Relaxed structures: Ta2WMoP4

In Ta2WMoP4, every P atom was replaced by N or As. Each began in the structure of Ta2WMoP4, and the atoms and the lattice relaxed within its symmetry.

Ta2WMoN4 (Amm2), relaxed in r2SCAN:
{"group": "Amm2", "cell": {"a": 2.903, "b": 5.743, "c": 10.03}, "sites": [["Mo", "2b", 0.5, 0, 0.2517], ["N", "4d", 0, 0.2419, 0.8335], ["N", "4e", 0.5, 0.2473, 0.5822], ["Ta", "2a", 0, 0, 0.0011], ["Ta", "2a", 0, 0, 0.4976], ["W", "2b", 0.5, 0, 0.7516]]}

Ta2WMoN4 (Amm2), relaxed in PBEsol:
{"group": "Amm2", "cell": {"a": 2.889, "b": 5.71, "c": 9.991}, "sites": [["Mo", "2b", 0.5, 0, 0.2515], ["N", "4d", 0, 0.2432, 0.8332], ["N", "4e", 0.5, 0.2477, 0.5827], ["Ta", "2a", 0, 0, 0.0011], ["Ta", "2a", 0, 0, 0.4977], ["W", "2b", 0.5, 0, 0.7512]]}

Ta2WMoAs4 (Amm2), relaxed in PBEsol:
{"group": "Amm2", "cell": {"a": 3.344, "b": 6.777, "c": 11.592}, "sites": [["As", "4d", 0, 0.2499, 0.3311], ["As", "4e", 0.5, 0.2497, 0.0853], ["Mo", "2b", 0.5, 0, 0.251], ["Ta", "2a", 0, 0, 0.4995], ["Ta", "2a", 0, 0, 0.999], ["W", "2b", 0.5, 0, 0.7511]]}

Ta2WMoAs4 (Amm2), held on the lattice of Ta2WMoP4, relaxed in r2SCAN:
{"group": "Amm2", "cell": {"a": 3.275, "b": 6.488, "c": 11.363}, "sites": [["As", "4d", 0, 0.2494, 0.3309], ["As", "4e", 0.5, 0.2495, 0.0855], ["Mo", "2b", 0.5, 0, 0.2509], ["Ta", "2a", 0, 0, 0.4997], ["Ta", "2a", 0, 0, 0.9989], ["W", "2b", 0.5, 0, 0.7511]]}

Ta2WMoAs4 (Amm2), held on the lattice of Ta2WMoP4, relaxed in PBEsol:
{"group": "Amm2", "cell": {"a": 3.246, "b": 6.482, "c": 11.263}, "sites": [["As", "4d", 0, 0.2489, 0.3311], ["As", "4e", 0.5, 0.2493, 0.0854], ["Mo", "2b", 0.5, 0, 0.2507], ["Ta", "2a", 0, 0, 0.4999], ["Ta", "2a", 0, 0, 0.9988], ["W", "2b", 0.5, 0, 0.7509]]}
